Ti4Cu (I4/mmm)

This crystal was derived from Ti4Pd (I4/mmm) by replacing Pd by Cu.

Structure relaxed by r2SCAN in a DFT program. Relaxed separately: PBEsol.

Computing times, on virtual CPUs of a shared AMD EPYC server
Method | k-points | One run
r2SCAN | 12×12×12 | 62 s on 1 CPU
PBEsol | 12×12×12 | 28 s on 1 CPU
r2SCAN+SOC | 12×12×12 | 2.1 min on 2 CPUs
HSE06 | 10×10×10 | 30 s on 8 CPUs
One run is the wall time to compute the 5-atom cell from scratch, at fixed geometry with those k-points, plus any analysis of its bands, orbitals and charges, which differs between methods.

The plasma energy is the unscreened one, from the bands' slopes on the Fermi surface, which was sampled on a fine grid of its own, and not on the k-mesh. It is not the plasmon's energy, which is shifted by transitions between bands. Among metals that have been measured, Drude fits to optical data mostly come within 10% of such values for simple and noble metals. They are up to about 40% lower for transition metals and their compounds, and lower still for strongly correlated ones. The mean over directions is a root mean square. The resistivity is only the part that phonons cause in a perfect, ordered crystal, by the Boltzmann equation with harmonic phonons and no thermal expansion. In tests, half of 74 compounds measured 1.1 to 2 times r2SCAN's value, or 1.2 to 2.1 times PBEsol's, in part from their defects. A quarter measured more, carbides often several times as much, and a few about a third less than was computed. With a mean free path under about 3 nm a real metal's resistivity begins to saturate. That is left out, and may be why PBEsol puts titanium's and vanadium's about 25% high. Vanadium's is 60% high in r2SCAN, which makes its coupling too strong. The mean over directions is the inverse of the mean conductivity, and is near a polycrystal's value.

The crystal is tetragonal (I4/mmm). Its primitive cell in POSCAR format:
Ti4Cu
1.0
0 -2.8954 0
-2.8954 0 0
1.4477 -1.4477 -9.586
Ti Cu
4 1
Direct
0.194 0.806 0.612
0.806 0.194 0.388
0.409 0.591 0.1821
0.591 0.409 0.8179
0 0 0

Property | r2SCAN | PBEsol
Formation energy (eV/atom) | −0.036 | −0.045
Volume per atom (Å³) | 16.07 | 15.52
Resistivity from phonons at 300 K (mean over directions), in μΩ cm | n/a | 83
Drude plasma energy (mean over directions), in eV | 2.95 | 3.10

It has no band gap in r2SCAN, and the states at the Fermi level are mainly Ti d. It has none in HSE06 either.

At 0 K, r2SCAN finds no imaginary vibration in a supercell of 625 atoms.